Crystal record: Mg3Y2Lu (P4/mmm)

Mg3Y2Lu was built from Mg3Y2Sc (P4/mmm) by replacing Sc by Lu.

PBEsol: plane-wave DFT (our DFT code), gave the structure
HSE06: hybrid DFT (our DFT code), relaxed for itself
MACE-MPA-0: machine-learned potential, relaxed for itself
r2SCAN: meta-GGA DFT (our DFT code), relaxed for itself

Computing times, on virtual CPUs of a shared AMD EPYC server
Method | k-points | One run
PBEsol (our DFT code) | 11×11×4 | 34 s on 1 CPU
r2SCAN (our DFT code) | 11×11×4 | 38 s on 1 CPU
rMS-RPBEl (VASP) | 11×11×4 | not given
HSE06 (our DFT code) | 9×9×3 | 30 s on 6 CPUs
MACE-MPA-0 | n/a | under 1 s on 1 CPU
One run is the wall time to compute the 6-atom cell from scratch, at fixed geometry with those k-points, plus any analysis of its bands, orbitals and charges, which differs between methods.

HSE06 tends to make a metal's bands too wide and its moments too large, so a GGA is often nearer to measurement. The density of states is a broadened average over interpolated bands, and can be 20% or more from the value at the Fermi level itself.

The crystal is tetragonal (P4/mmm). Its primitive cell in POSCAR format:
Mg3Y2Lu
1.0
3.728 0 0
0 3.728 0
0 0 11.2254
Mg Lu Y
3 1 2
Direct
0.5 0.5 0.5
0.5 0.5 0.1611
0.5 0.5 0.8389
0 0 0
0 0 0.3308
0 0 0.6692

Property | Method and value
Formation energy (eV/atom) | PBEsol gives −0.073, HSE06 gives −0.123, MACE-MPA-0 gives −0.089, r2SCAN gives −0.104
Volume per atom (Å³) | PBEsol gives 26.00, HSE06 gives 27.29, MACE-MPA-0 gives 27.04, r2SCAN gives 27.07
Bulk modulus (GPa) | PBEsol gives 44, HSE06 gives 45, MACE-MPA-0 gives 44, r2SCAN gives 45
Density of states at E_F (states/eV per atom) | PBEsol gives 1.24, HSE06 gives 0.87, r2SCAN gives 1.08
Shear modulus (GPa) | PBEsol gives 21, HSE06 gives 28, MACE-MPA-0 gives 26, r2SCAN gives 27
Highest phonon at Γ (cm⁻¹) | PBEsol gives 228, HSE06 gives 227, MACE-MPA-0 gives 205, r2SCAN gives 230

It has no band gap in PBEsol, and the states at the Fermi level are mainly Y d and Lu d. It has none in HSE06 either.

At 0 K, PBEsol finds no imaginary vibration at the zone centre.